Relaxed structures: Ba2FeWO6

In Ba2FeWO6, every Fe atom was replaced by Mn, Co or Cu. Each began in the structure of Ba2FeWO6, and the atoms and the lattice relaxed within its symmetry.

Ba2MnWO6 (Fm-3m), spin-polarized, relaxed in PBEsol (VASP):
{"group": "Fm-3m", "cell": {"a": 8.173}, "sites": [["Ba", "8c", 0.25, 0.25, 0.25], ["Mn", "4b", 0, 0, 0.5], ["O", "24e", 0, 0, 0.2368], ["W", "4a", 0, 0, 0]]}

Ba2CoWO6 (Fm-3m), spin-polarized, relaxed in PBEsol (VASP):
{"group": "Fm-3m", "cell": {"a": 8.049}, "sites": [["Ba", "8c", 0.25, 0.25, 0.25], ["Co", "4b", 0, 0, 0.5], ["O", "24e", 0, 0, 0.241], ["W", "4a", 0, 0, 0]]}

Ba2CuWO6 (Fm-3m), spin-polarized, unstable to distortion according to a learned potential, relaxed in PBEsol (VASP):
{"group": "Fm-3m", "cell": {"a": 8.085}, "sites": [["Ba", "8c", 0.25, 0.25, 0.25], ["Cu", "4b", 0, 0, 0.5], ["O", "24e", 0, 0, 0.2391], ["W", "4a", 0, 0, 0]]}
